Relaxed structures: Sr2NF

In Sr2NF, a fraction x of the Sr atoms was replaced by Ca. Every composition used one cell of 16 atoms with 8 of these sites, and the atoms and the lattice relaxed.

Sr2NF (Fd-3m), relaxed in r2SCAN (our DFT code):
{"group": "Fd-3m", "origin": 2, "cell": {"a": 10.644}, "sites": [["F", "16d", 0, 0, 0.5], ["N", "16c", 0, 0, 0], ["Sr", "32e", 0.0089, 0.0089, 0.2411]]}

Sr2NF (Fd-3m), relaxed in SOGGA11 (VASP):
{"group": "Fd-3m", "origin": 2, "cell": {"a": 11.053}, "sites": [["F", "16d", 0, 0, 0.5], ["N", "16c", 0, 0, 0], ["Sr", "32e", 0.013, 0.013, 0.237]]}

Sr2NF (Fd-3m), relaxed in LDA (SIESTA):
{"group": "Fd-3m", "origin": 2, "cell": {"a": 10.417}, "sites": [["F", "16d", 0, 0, 0.5], ["N", "16c", 0, 0, 0], ["Sr", "32e", 0.0077, 0.0077, 0.2423]]}

Sr3CaN2F2 (R-3m), relaxed in PBEsol (our DFT code):
{"group": "R-3m", "cell": {"a": 7.336, "c": 18.25}, "sites": [["Ca", "6c", 0, 0, 0.2295], ["F", "3b", 0, 0, 0.5], ["F", "9e", 0, 0.5, 0], ["N", "3a", 0, 0, 0], ["N", "9d", 0, 0.5, 0.5], ["Sr", "18h", 0.0174, 0.5087, 0.7509]]}

Sr3CaN2F2 (R-3m), relaxed in HSE06 (our DFT code):
{"group": "R-3m", "cell": {"a": 7.401, "c": 18.412}, "sites": [["Ca", "6c", 0, 0, 0.2714], ["F", "3a", 0, 0, 0], ["F", "9d", 0, 0.5, 0.5], ["N", "3b", 0, 0, 0.5], ["N", "9e", 0, 0.5, 0], ["Sr", "18h", 0.0194, 0.5097, 0.2511]]}

Sr3Ca5N4F4 (Cm), relaxed in PBEsol (our DFT code):
{"group": "Cm", "cell": {"a": 12.364, "b": 7.309, "c": 7.214, "beta": 125.69}, "sites": [["Ca", "2a", 0.1327, 0, 0.8515], ["Ca", "4b", 0.3601, 0.2163, 0.846], ["Ca", "4b", 0.388, 0.2165, 0.3773], ["F", "2a", 0.3652, 0.5, 0.1839], ["F", "2a", 0.3927, 0.5, 0.6985], ["F", "4b", 0.1246, 0.2437, 0.1146], ["N", "2a", 0.3703, 0, 0.6136], ["N", "2a", 0.375, 0, 0.1173], ["N", "4b", 0.1249, 0.2473, 0.6225], ["Sr", "2a", 0.1197, 0, 0.3723], ["Sr", "2a", 0.1222, 0.5, 0.8578], ["Sr", "2a", 0.1268, 0.5, 0.384]]}

Sr3Ca5N4F4 (Cm), relaxed in SOGGA11 (VASP):
{"group": "Cm", "cell": {"a": 12.891, "b": 7.546, "c": 7.441, "beta": 124.97}, "sites": [["Ca", "2a", 0.1375, 0, 0.4195], ["Ca", "4b", 0.3554, 0.214, 0.8578], ["Ca", "4b", 0.3937, 0.2148, 0.3936], ["F", "2a", 0.3723, 0.5, 0.6065], ["F", "2a", 0.3815, 0.5, 0.1214], ["F", "4b", 0.1236, 0.2443, 0.1284], ["N", "2a", 0.3725, 0, 0.6239], ["N", "2a", 0.3741, 0, 0.1248], ["N", "4b", 0.1252, 0.247, 0.6233], ["Sr", "2a", 0.1185, 0.5, 0.849], ["Sr", "2a", 0.119, 0.5, 0.3828], ["Sr", "2a", 0.1287, 0, 0.8657]]}

Sr3Ca5N4F4 (Cm), relaxed in HSE06 (our DFT code):
{"group": "Cm", "cell": {"a": 12.464, "b": 7.384, "c": 7.291, "beta": 125.77}, "sites": [["Ca", "2a", 0.1331, 0, 0.8493], ["Ca", "4b", 0.3594, 0.2143, 0.8438], ["Ca", "4b", 0.3884, 0.2146, 0.3759], ["F", "2a", 0.3636, 0.5, 0.188], ["F", "2a", 0.3947, 0.5, 0.7084], ["F", "4b", 0.1252, 0.2454, 0.1162], ["N", "2a", 0.3701, 0, 0.6114], ["N", "2a", 0.375, 0, 0.1154], ["N", "4b", 0.1248, 0.2472, 0.6215], ["Sr", "2a", 0.1201, 0, 0.3737], ["Sr", "2a", 0.1215, 0.5, 0.8547], ["Sr", "2a", 0.1263, 0.5, 0.3846]]}

Sr3Ca5N4F4 (Cm), relaxed in LDA (SIESTA):
{"group": "Cm", "cell": {"a": 12.231, "b": 7.145, "c": 7.068, "beta": 125.26}, "sites": [["Ca", "2a", 0.1337, 0, 0.4078], ["Ca", "4b", 0.3612, 0.2216, 0.8675], ["Ca", "4b", 0.3898, 0.2223, 0.3932], ["F", "2a", 0.37, 0.5, 0.5793], ["F", "2a", 0.3871, 0.5, 0.1142], ["F", "4b", 0.1194, 0.2387, 0.1302], ["N", "2a", 0.3722, 0, 0.1235], ["N", "2a", 0.3739, 0, 0.6264], ["N", "4b", 0.1255, 0.2481, 0.6246], ["Sr", "2a", 0.1227, 0.5, 0.3804], ["Sr", "2a", 0.1234, 0, 0.8694], ["Sr", "2a", 0.1251, 0.5, 0.8679]]}

SrCa3N2F2 (R-3m), relaxed in PBEsol (our DFT code):
{"group": "R-3m", "cell": {"a": 7.155, "c": 17.355}, "sites": [["Ca", "18h", 0.0345, 0.5173, 0.2555], ["F", "3a", 0, 0, 0], ["F", "9d", 0, 0.5, 0.5], ["N", "3b", 0, 0, 0.5], ["N", "9e", 0, 0.5, 0], ["Sr", "6c", 0, 0, 0.2517]]}

SrCa3N2F2 (R-3m), relaxed in HSE06 (our DFT code):
{"group": "R-3m", "cell": {"a": 7.22, "c": 17.51}, "sites": [["Ca", "18h", 0.0366, 0.5183, 0.7558], ["F", "3b", 0, 0, 0.5], ["F", "9e", 0, 0.5, 0], ["N", "3a", 0, 0, 0], ["N", "9d", 0, 0.5, 0.5], ["Sr", "6c", 0, 0, 0.2476]]}

Ca2NF (Fd-3m), relaxed in r2SCAN (our DFT code):
{"group": "Fd-3m", "origin": 2, "cell": {"a": 9.93}, "sites": [["Ca", "32e", 0.0104, 0.0104, 0.2396], ["F", "16d", 0, 0, 0.5], ["N", "16c", 0, 0, 0]]}
